Relaxed structures: In2Al2AsSb3

One point defect at a time was put into In2Al2AsSb3: Sb-on-As antisite; As-on-Sb antisite (next to 3 Al and 1 In); As interstitial. The perfect cell has 32 atoms. Its lattice was held, and the atoms relaxed.

In2Al2AsSb3 (P1), relaxed in PBEsol:
32
Lattice="5.9689 -2.1955 7.4822 7.3049 6.5864 -0.0076 -1.336 8.7819 7.4898" pbc="T T T"
Sb 0.592 2.194 1.445
In 3.381 2.195 1.796
Sb 4.071 4.389 3.401
Al 6.7 4.391 3.779
Al 6.7 8.782 3.779
Sb 7.394 2.195 5.108
Sb 7.394 6.586 5.108
Sb 7.394 10.977 5.108
Al 2.688 4.393 5.706
Al 9.993 6.589 5.698
Al 2.688 8.784 5.706
As 3.207 2.197 6.887
As 10.512 4.392 6.879
As 3.207 6.587 6.887
As 3.207 10.978 6.887
In 5.799 2.196 7.413
In 13.104 4.391 7.405
In 5.799 6.586 7.413
In 5.799 10.977 7.413
Sb 6.56 4.39 8.927
Sb 6.56 8.781 8.927
Sb 6.56 13.172 8.927
In 9.35 4.39 9.278
In 2.045 6.585 9.285
In 9.35 8.781 9.278
Sb 10.04 6.585 10.883
Sb 2.735 8.78 10.891
Sb 10.04 10.976 10.883
Al 5.364 4.391 11.269
Al 5.364 8.782 11.269
Sb 6.058 6.586 12.598
Al 8.657 10.979 13.188

A neutral Sb-on-As antisite in In2Al2AsSb3 (P1), 32-atom cell, relaxed in HSE06:
32
Lattice="5.9907 -2.1997 7.516 7.3281 6.599 -0.0049 -1.3374 8.7986 7.5209" pbc="T T T"
Sb 0.562 2.198 1.471
In 3.335 2.2 1.924
Sb 4.081 4.426 3.435
Al 6.709 4.415 3.785
Al 6.701 8.79 3.809
Sb 7.395 2.225 5.115
Sb 7.425 6.599 5.13
Sb 7.444 10.994 5.107
Al 2.707 4.385 5.732
Al 10.027 6.616 5.739
Al 2.662 8.668 5.66
As 3.225 2.199 6.93
As 10.555 4.44 6.917
As 3.226 6.559 6.922
Sb 3.223 10.999 6.922
In 5.827 2.198 7.449
In 13.158 4.399 7.441
In 5.827 6.597 7.437
In 5.956 11.002 7.474
Sb 6.572 4.399 8.967
Sb 6.602 8.773 8.982
Sb 6.615 13.224 8.986
In 9.366 4.386 9.301
In 2.075 6.631 9.325
In 9.385 8.779 9.331
Sb 10.073 6.565 10.911
Sb 10.067 11.01 10.893
Sb 2.763 8.791 10.98
Al 5.36 4.387 11.305
Al 5.398 8.806 11.321
Sb 6.051 6.578 12.631
Al 8.66 11.129 13.173

A neutral Sb-on-As antisite in In2Al2AsSb3 (P1), 32-atom cell, relaxed in PBEsol:
32
Lattice="5.9689 -2.1955 7.4822 7.3049 6.5864 -0.0076 -1.336 8.7819 7.4898" pbc="T T T"
Sb 0.562 2.192 1.463
In 3.326 2.195 1.916
Sb 4.064 4.419 3.42
Al 6.686 4.407 3.765
Al 6.678 8.772 3.793
Sb 7.37 2.223 5.094
Sb 7.405 6.585 5.106
Sb 7.423 10.973 5.081
Al 2.65 8.649 5.64
Al 2.7 4.376 5.715
Al 9.996 6.606 5.719
As 3.211 2.196 6.9
As 10.52 4.434 6.885
As 3.211 6.545 6.892
Sb 3.207 10.979 6.887
In 5.803 2.193 7.416
In 13.111 4.391 7.405
In 5.802 6.584 7.398
In 5.933 10.982 7.436
Sb 6.546 4.392 8.923
Sb 6.578 8.755 8.935
Sb 6.596 13.198 8.942
In 9.33 4.376 9.256
In 2.069 6.621 9.285
In 9.35 8.759 9.286
Sb 10.025 10.986 10.841
Sb 10.034 6.551 10.861
Sb 2.752 8.774 10.936
Al 5.336 4.378 11.257
Al 5.381 8.791 11.273
Sb 6.026 6.566 12.577
Al 8.629 11.115 13.118

A neutral Sb-on-As antisite in In2Al2AsSb3 (P1), 32-atom cell, relaxed in r2SCAN:
32
Lattice="5.9971 -2.2016 7.5237 7.3355 6.6048 -0.0046 -1.3385 8.8064 7.5283" pbc="T T T"
Sb 0.56 2.199 1.474
In 3.339 2.201 1.926
Sb 4.087 4.43 3.442
Al 6.716 4.419 3.789
Al 6.709 8.797 3.814
Sb 7.405 2.229 5.12
Sb 7.436 6.605 5.135
Sb 7.456 11.004 5.111
Al 2.711 4.388 5.741
Al 10.038 6.623 5.749
Al 2.665 8.672 5.668
As 3.226 2.202 6.934
As 10.564 4.446 6.921
As 3.227 6.563 6.926
Sb 3.225 11.009 6.926
In 13.169 4.403 7.448
In 5.83 6.603 7.442
In 5.831 2.2 7.456
In 5.962 11.012 7.48
Sb 6.576 4.403 8.976
Sb 6.607 8.78 8.991
Sb 6.622 13.235 8.996
In 9.375 4.389 9.308
In 2.08 6.638 9.333
In 9.395 8.786 9.339
Sb 10.084 6.57 10.924
Sb 10.077 11.019 10.906
Sb 2.769 8.8 10.995
Al 5.365 4.39 11.318
Al 5.406 8.814 11.334
Sb 6.059 6.583 12.644
Al 8.67 11.145 13.188

A neutral As-on-Sb antisite (next to 3 Al and 1 In) in In2Al2AsSb3 (P1), 32-atom cell, relaxed in HSE06:
32
Lattice="5.9907 -2.1997 7.516 7.3281 6.599 -0.0049 -1.3374 8.7986 7.5209" pbc="T T T"
Sb 0.6 2.185 1.5
In 3.415 2.211 1.811
Sb 4.128 4.414 3.433
Al 6.77 4.525 3.87
Al 6.763 8.674 3.875
Sb 7.403 2.228 5.128
As 7.425 6.599 5.131
Sb 7.413 10.969 5.126
Al 2.694 4.4 5.719
Al 9.888 6.597 5.687
Al 2.702 8.8 5.718
As 3.182 2.177 6.907
As 10.518 4.419 6.904
As 3.262 6.6 6.897
As 3.236 11.003 6.92
In 5.898 6.599 7.348
In 13.137 4.42 7.435
In 5.794 2.16 7.452
In 5.84 11.017 7.473
Sb 6.569 4.396 8.932
Sb 6.588 8.778 8.958
Sb 6.584 13.234 9
In 9.366 4.388 9.325
In 2.073 6.608 9.303
In 9.395 8.787 9.339
Sb 10.112 6.573 10.944
Sb 2.715 8.798 10.949
Sb 10.069 11.006 10.931
Al 5.379 4.39 11.297
Al 5.362 8.807 11.308
Sb 6.078 6.599 12.644
Al 8.674 11.003 13.245

A neutral As-on-Sb antisite (next to 3 Al and 1 In) in In2Al2AsSb3 (P1), 32-atom cell, relaxed in PBEsol:
32
Lattice="5.9689 -2.1955 7.4822 7.3049 6.5864 -0.0076 -1.336 8.7819 7.4898" pbc="T T T"
Sb 0.601 2.182 1.493
In 3.407 2.206 1.8
Sb 4.115 4.405 3.417
Al 6.751 4.52 3.855
Al 6.742 8.653 3.86
Sb 7.378 2.225 5.105
As 7.402 6.586 5.111
Sb 7.387 10.948 5.101
Al 2.684 4.391 5.698
Al 9.853 6.585 5.666
Al 2.694 8.786 5.698
As 3.166 2.173 6.874
As 10.48 4.412 6.87
As 3.249 6.588 6.862
As 3.224 10.982 6.887
In 5.874 6.587 7.312
In 5.767 2.153 7.416
In 13.09 4.414 7.397
In 5.818 10.997 7.44
Sb 6.543 4.386 8.886
Sb 6.566 8.76 8.914
Sb 6.562 13.21 8.956
In 9.331 4.377 9.281
In 2.064 6.596 9.257
In 9.364 8.77 9.296
Sb 10.075 6.559 10.893
Sb 2.698 8.779 10.904
Sb 10.028 10.987 10.882
Al 5.357 4.383 11.248
Al 5.34 8.791 11.26
Sb 6.055 6.587 12.59
Al 8.643 10.983 13.195

A neutral As-on-Sb antisite (next to 3 Al and 1 In) in In2Al2AsSb3 (P1), 32-atom cell, relaxed in r2SCAN:
32
Lattice="5.9971 -2.2016 7.5237 7.3355 6.6048 -0.0046 -1.3385 8.8064 7.5283" pbc="T T T"
Sb 0.6 2.187 1.504
In 3.421 2.213 1.811
Sb 4.135 4.419 3.439
Al 6.78 4.533 3.878
Al 6.773 8.678 3.883
Sb 7.413 2.231 5.133
As 7.436 6.605 5.136
Sb 7.423 10.978 5.131
Al 2.697 4.404 5.727
Al 9.895 6.603 5.695
Al 2.706 8.809 5.726
As 3.182 2.178 6.909
As 10.525 4.424 6.907
As 3.265 6.606 6.9
As 3.238 11.013 6.923
In 13.147 4.425 7.441
In 5.903 6.605 7.353
In 5.796 2.16 7.458
In 5.844 11.028 7.48
Sb 6.573 4.399 8.941
Sb 6.594 8.785 8.967
Sb 6.589 13.247 9.01
In 9.376 4.391 9.333
In 2.076 6.614 9.308
In 9.406 8.794 9.347
Sb 10.08 11.016 10.944
Sb 10.125 6.578 10.958
Sb 2.718 8.805 10.963
Al 5.385 4.394 11.309
Al 5.368 8.816 11.321
Sb 6.087 6.605 12.657
Al 8.684 11.013 13.262

A neutral As interstitial in In2Al2AsSb3 (P1), 32-atom cell, spin-polarized, relaxed in HSE06:
33
Lattice="5.9907 -2.1997 7.516 7.3281 6.599 -0.0049 -1.3374 8.7986 7.5209" pbc="T T T"
Sb 0.425 2.23 1.563
In 3.132 2.135 2.193
Sb 4.102 4.405 3.458
Al 6.715 4.395 3.877
Al 6.582 8.805 3.909
Sb 0.16 4.392 5.108
Sb 7.419 2.227 5.231
Sb 7.369 6.615 5.195
Al 2.723 4.237 5.747
Al 2.557 8.404 5.816
Al 9.955 6.643 5.876
As 3.181 2.166 7.05
As 3.204 6.334 6.95
As 10.485 4.577 7.108
In 5.79 2.247 7.525
In 13.093 4.443 7.497
In 5.776 6.603 7.498
In 6.009 11.14 7.468
As 3.05 9.988 7.612
Sb 6.466 8.845 9
Sb 6.537 4.433 9.054
Sb 6.595 13.306 9.069
In 2.065 6.708 9.309
In 9.259 8.836 9.431
In 9.311 4.45 9.481
Sb 9.991 11.124 10.887
Sb 9.947 6.648 11.089
Sb 2.719 8.743 11.165
Al 5.277 4.388 11.358
Al 5.369 8.839 11.404
Sb 5.986 6.575 12.695
Al 8.682 11.402 13.254
As 9.816 9.285 13.477

A neutral As interstitial in In2Al2AsSb3 (P1), 32-atom cell, spin-polarized, relaxed in PBEsol:
33
Lattice="5.9689 -2.1955 7.4822 7.3049 6.5864 -0.0076 -1.336 8.7819 7.4898" pbc="T T T"
Sb 0.427 2.22 1.539
In 3.14 2.14 2.129
Sb 4.074 4.399 3.434
Al 6.679 4.387 3.859
Al 6.564 8.784 3.88
Sb 0.158 4.381 5.079
Sb 7.375 2.222 5.207
Sb 7.336 6.6 5.172
Al 2.714 4.21 5.723
Al 2.577 8.435 5.832
Al 9.912 6.617 5.854
As 3.184 6.315 6.905
As 3.163 2.148 7.021
As 10.434 4.556 7.088
In 13.035 4.431 7.447
In 5.956 11.116 7.417
In 5.758 2.247 7.492
In 5.741 6.584 7.465
As 3.231 9.92 7.669
Sb 6.506 4.424 9.023
Sb 6.445 8.822 8.957
Sb 6.556 13.276 9.02
In 2.05 6.713 9.249
In 9.233 8.839 9.386
In 9.269 4.459 9.456
Sb 9.948 11.125 10.846
Sb 9.908 6.661 11.049
Sb 2.689 8.734 11.115
Al 5.253 4.393 11.329
Al 5.333 8.822 11.351
Sb 5.985 6.581 12.652
Al 8.629 11.363 13.21
As 9.757 9.232 13.342

A neutral As interstitial in In2Al2AsSb3 (P1), 32-atom cell, spin-polarized, relaxed in r2SCAN:
33
Lattice="5.9971 -2.2016 7.5237 7.3355 6.6048 -0.0046 -1.3385 8.8064 7.5283" pbc="T T T"
Sb 0.419 2.232 1.564
In 3.134 2.131 2.181
Sb 4.108 4.402 3.455
Al 6.722 4.398 3.881
Al 6.588 8.811 3.913
Sb 0.167 4.393 5.11
Sb 7.427 2.228 5.238
Sb 7.378 6.62 5.2
Al 2.73 4.239 5.75
Al 2.559 8.405 5.829
Al 9.964 6.653 5.887
As 3.207 6.333 6.954
As 3.18 2.17 7.052
As 10.492 4.588 7.114
In 5.79 2.249 7.531
In 13.102 4.446 7.503
In 5.78 6.609 7.504
In 6.018 11.15 7.474
As 3.049 9.998 7.61
Sb 6.473 8.852 9.011
Sb 6.544 4.436 9.061
Sb 6.605 13.319 9.08
In 2.072 6.712 9.32
In 9.27 8.841 9.437
In 9.323 4.454 9.491
Sb 10.004 11.13 10.905
Sb 9.956 6.653 11.106
Sb 2.723 8.752 11.182
Al 5.287 4.39 11.367
Al 5.376 8.845 11.417
Sb 5.994 6.578 12.708
Al 8.686 11.421 13.275
As 9.831 9.318 13.506
